Relaxed structures: PbZn4Se5

In PbZn4Se5, every Pb atom was replaced by Mg, Cd or Sn. Each began in the structure of PbZn4Se5, and the atoms and the lattice relaxed within its symmetry.

PbZn4Se5 (I4/mmm), unstable to distortion according to a learned potential, relaxed in PBEsol (VASP):
{"group": "I4/mmm", "cell": {"a": 3.924, "c": 26.757}, "sites": [["Pb", "2a", 0, 0, 0], ["Se", "2b", 0, 0, 0.5], ["Se", "4e", 0, 0, 0.1082], ["Se", "4e", 0, 0, 0.2978], ["Zn", "4e", 0, 0, 0.2032], ["Zn", "4e", 0, 0, 0.3937]]}

MgZn4Se5 (I4/mmm), unstable to distortion according to a learned potential, relaxed in PBEsol (VASP):
{"group": "I4/mmm", "cell": {"a": 3.749, "c": 26.645}, "sites": [["Mg", "2a", 0, 0, 0], ["Se", "2b", 0, 0, 0.5], ["Se", "4e", 0, 0, 0.1028], ["Se", "4e", 0, 0, 0.299], ["Zn", "4e", 0, 0, 0.2008], ["Zn", "4e", 0, 0, 0.399]]}

CdZn4Se5 (I4/mmm), unstable to distortion according to a learned potential, relaxed in PBEsol (VASP):
{"group": "I4/mmm", "cell": {"a": 3.792, "c": 26.779}, "sites": [["Cd", "2a", 0, 0, 0], ["Se", "2b", 0, 0, 0.5], ["Se", "4e", 0, 0, 0.105], ["Se", "4e", 0, 0, 0.2986], ["Zn", "4e", 0, 0, 0.2015], ["Zn", "4e", 0, 0, 0.3969]]}

SnZn4Se5 (I4/mmm), unstable to distortion according to a learned potential, relaxed in r2SCAN (VASP):
{"group": "I4/mmm", "cell": {"a": 3.895, "c": 27.013}, "sites": [["Se", "2b", 0, 0, 0.5], ["Se", "4e", 0, 0, 0.1054], ["Se", "4e", 0, 0, 0.2983], ["Sn", "2a", 0, 0, 0], ["Zn", "4e", 0, 0, 0.2026], ["Zn", "4e", 0, 0, 0.3933]]}

SnZn4Se5 (I4/mmm), unstable to distortion according to a learned potential, relaxed in PBEsol (VASP):
{"group": "I4/mmm", "cell": {"a": 3.856, "c": 26.85}, "sites": [["Se", "2b", 0, 0, 0.5], ["Se", "4e", 0, 0, 0.1048], ["Se", "4e", 0, 0, 0.2986], ["Sn", "2a", 0, 0, 0], ["Zn", "4e", 0, 0, 0.2026], ["Zn", "4e", 0, 0, 0.3939]]}

CdZn4Se5 (I4/mmm), held on the lattice of PbZn4Se5, relaxed in r2SCAN (VASP):
{"group": "I4/mmm", "cell": {"a": 3.968, "c": 26.943}, "sites": [["Cd", "2a", 0, 0, 0], ["Se", "2b", 0, 0, 0.5], ["Se", "4e", 0, 0, 0.1057], ["Se", "4e", 0, 0, 0.2984], ["Zn", "4e", 0, 0, 0.2014], ["Zn", "4e", 0, 0, 0.3958]]}

CdZn4Se5 (I4/mmm), held on the lattice of PbZn4Se5, relaxed in PBEsol (VASP):
{"group": "I4/mmm", "cell": {"a": 3.924, "c": 26.757}, "sites": [["Cd", "2a", 0, 0, 0], ["Se", "2b", 0, 0, 0.5], ["Se", "4e", 0, 0, 0.1055], ["Se", "4e", 0, 0, 0.2983], ["Zn", "4e", 0, 0, 0.2016], ["Zn", "4e", 0, 0, 0.3968]]}
